Relaxed structures: Mn2N

Hydrostatic pressure was applied to Mn2N. The atoms and the lattice relaxed at each pressure.

Mn2N (P63/mmc), relaxed in LAK (VASP):
{"group": "P6_3/mmc", "cell": {"a": 2.645, "c": 8.846}, "sites": [["Mn", "4f", "1/3", "2/3", 0.6093], ["N", "2c", "1/3", "2/3", 0.25]]}

Mn2N (P63/mmc), relaxed in LDA (CP2K):
{"group": "P6_3/mmc", "cell": {"a": 2.567, "c": 8.696}, "sites": [["Mn", "4f", "1/3", "2/3", 0.6091], ["N", "2c", "1/3", "2/3", 0.25]]}

Mn2N (P63/mmc), at 2 GPa, relaxed in r2SCAN (our DFT code):
{"group": "P6_3/mmc", "cell": {"a": 2.6, "c": 8.748}, "sites": [["Mn", "4f", "1/3", "2/3", 0.6091], ["N", "2c", "1/3", "2/3", 0.25]]}

Mn2N (P63/mmc), at 2 GPa, relaxed in PBEsol (our DFT code):
{"group": "P6_3/mmc", "cell": {"a": 2.583, "c": 8.75}, "sites": [["Mn", "4f", "1/3", "2/3", 0.6093], ["N", "2c", "1/3", "2/3", 0.25]]}

Mn2N (P63/mmc), at 2 GPa, relaxed in LAK (VASP):
{"group": "P6_3/mmc", "cell": {"a": 2.639, "c": 8.832}, "sites": [["Mn", "4f", "1/3", "2/3", 0.6092], ["N", "2c", "1/3", "2/3", 0.25]]}

Mn2N (P63/mmc), at 2 GPa, relaxed in TM (VASP):
{"group": "P6_3/mmc", "cell": {"a": 2.598, "c": 8.831}, "sites": [["Mn", "4f", "1/3", "2/3", 0.6102], ["N", "2c", "1/3", "2/3", 0.25]]}

Mn2N (P63/mmc), at 2 GPa, relaxed in HSE06 (our DFT code):
{"group": "P6_3/mmc", "cell": {"a": 2.599, "c": 8.643}, "sites": [["Mn", "4f", "1/3", "2/3", 0.6102], ["N", "2c", "1/3", "2/3", 0.25]]}

Mn2N (P63/mmc), at 2 GPa, relaxed in HISS (our DFT code):
{"group": "P6_3/mmc", "cell": {"a": 2.612, "c": 8.663}, "sites": [["Mn", "4f", "1/3", "2/3", 0.612], ["N", "2c", "1/3", "2/3", 0.25]]}

Mn2N (P63/mmc), at 2 GPa, relaxed in LDA (CP2K):
{"group": "P6_3/mmc", "cell": {"a": 2.562, "c": 8.684}, "sites": [["Mn", "4f", "1/3", "2/3", 0.609], ["N", "2c", "1/3", "2/3", 0.25]]}

Mn2N (P63/mmc), at 4 GPa, relaxed in r2SCAN (our DFT code):
{"group": "P6_3/mmc", "cell": {"a": 2.595, "c": 8.736}, "sites": [["Mn", "4f", "1/3", "2/3", 0.609], ["N", "2c", "1/3", "2/3", 0.25]]}

Mn2N (P63/mmc), at 4 GPa, relaxed in PBEsol (our DFT code):
{"group": "P6_3/mmc", "cell": {"a": 2.578, "c": 8.738}, "sites": [["Mn", "4f", "1/3", "2/3", 0.6092], ["N", "2c", "1/3", "2/3", 0.25]]}

Mn2N (P63/mmc), at 4 GPa, relaxed in LAK (VASP):
{"group": "P6_3/mmc", "cell": {"a": 2.632, "c": 8.819}, "sites": [["Mn", "4f", "1/3", "2/3", 0.6091], ["N", "2c", "1/3", "2/3", 0.25]]}

Mn2N (P63/mmc), at 4 GPa, relaxed in TM (VASP):
{"group": "P6_3/mmc", "cell": {"a": 2.597, "c": 8.789}, "sites": [["Mn", "4f", "1/3", "2/3", 0.6087], ["N", "2c", "1/3", "2/3", 0.25]]}

Mn2N (P63/mmc), at 4 GPa, relaxed in HSE06 (our DFT code):
{"group": "P6_3/mmc", "cell": {"a": 2.594, "c": 8.627}, "sites": [["Mn", "4f", "1/3", "2/3", 0.6101], ["N", "2c", "1/3", "2/3", 0.25]]}

Mn2N (P63/mmc), at 4 GPa, relaxed in HISS (our DFT code):
{"group": "P6_3/mmc", "cell": {"a": 2.606, "c": 8.647}, "sites": [["Mn", "4f", "1/3", "2/3", 0.6118], ["N", "2c", "1/3", "2/3", 0.25]]}

Mn2N (P63/mmc), at 4 GPa, relaxed in LDA (CP2K):
{"group": "P6_3/mmc", "cell": {"a": 2.558, "c": 8.673}, "sites": [["Mn", "4f", "1/3", "2/3", 0.6089], ["N", "2c", "1/3", "2/3", 0.25]]}

Mn2N (P63/mmc), at 6 GPa, relaxed in r2SCAN (our DFT code):
{"group": "P6_3/mmc", "cell": {"a": 2.59, "c": 8.724}, "sites": [["Mn", "4f", "1/3", "2/3", 0.6089], ["N", "2c", "1/3", "2/3", 0.25]]}

Mn2N (P63/mmc), at 6 GPa, relaxed in PBEsol (our DFT code):
{"group": "P6_3/mmc", "cell": {"a": 2.572, "c": 8.726}, "sites": [["Mn", "4f", "1/3", "2/3", 0.6091], ["N", "2c", "1/3", "2/3", 0.25]]}

Mn2N (P63/mmc), at 6 GPa, relaxed in LAK (VASP):
{"group": "P6_3/mmc", "cell": {"a": 2.627, "c": 8.807}, "sites": [["Mn", "4f", "1/3", "2/3", 0.609], ["N", "2c", "1/3", "2/3", 0.25]]}

Mn2N (P63/mmc), at 6 GPa, relaxed in TM (VASP):
{"group": "P6_3/mmc", "cell": {"a": 2.587, "c": 8.787}, "sites": [["Mn", "4f", "1/3", "2/3", 0.6086], ["N", "2c", "1/3", "2/3", 0.25]]}

Mn2N (P63/mmc), at 6 GPa, relaxed in HSE06 (our DFT code):
{"group": "P6_3/mmc", "cell": {"a": 2.588, "c": 8.612}, "sites": [["Mn", "4f", "1/3", "2/3", 0.6099], ["N", "2c", "1/3", "2/3", 0.25]]}

Mn2N (P63/mmc), at 6 GPa, relaxed in HISS (our DFT code):
{"group": "P6_3/mmc", "cell": {"a": 2.6, "c": 8.631}, "sites": [["Mn", "4f", "1/3", "2/3", 0.6116], ["N", "2c", "1/3", "2/3", 0.25]]}

Mn2N (P63/mmc), at 6 GPa, relaxed in LDA (CP2K):
{"group": "P6_3/mmc", "cell": {"a": 2.553, "c": 8.663}, "sites": [["Mn", "4f", "1/3", "2/3", 0.6089], ["N", "2c", "1/3", "2/3", 0.25]]}
